Relaxed structures: AgZn5

In AgZn5, every Ag atom was replaced by Cu, Cd or Au. Each began in the structure of AgZn5, and the atoms and the lattice relaxed within its symmetry.

CuZn5 (Cmmm), relaxed in PBEsol (GPAW):
{"group": "Cmmm", "cell": {"a": 3.746, "b": 11.426, "c": 3.739}, "sites": [["Cu", "2a", 0, 0, 0], ["Zn", "2c", 0, 0.5, 0.5], ["Zn", "4i", 0, 0.3361, 0], ["Zn", "4j", 0, 0.1647, 0.5]]}

CdZn5 (Cmmm), unstable to distortion according to a learned potential, relaxed in PBEsol (GPAW):
{"group": "Cmmm", "cell": {"a": 3.941, "b": 11.826, "c": 3.944}, "sites": [["Cd", "2a", 0, 0, 0], ["Zn", "2c", 0, 0.5, 0.5], ["Zn", "4i", 0, 0.3278, 0], ["Zn", "4j", 0, 0.1738, 0.5]]}

CuZn5 (Cmmm), held on the lattice of AgZn5, relaxed in r2SCAN (VASP):
{"group": "Cmmm", "cell": {"a": 3.871, "b": 11.839, "c": 3.843}, "sites": [["Cu", "2a", 0, 0, 0], ["Zn", "2c", 0, 0.5, 0.5], ["Zn", "4i", 0, 0.3369, 0], ["Zn", "4j", 0, 0.1638, 0.5]]}

CuZn5 (Cmmm), held on the lattice of AgZn5, relaxed in PBEsol (GPAW):
{"group": "Cmmm", "cell": {"a": 3.84, "b": 11.768, "c": 3.815}, "sites": [["Cu", "2a", 0, 0, 0], ["Zn", "2c", 0, 0.5, 0.5], ["Zn", "4i", 0, 0.3371, 0], ["Zn", "4j", 0, 0.164, 0.5]]}
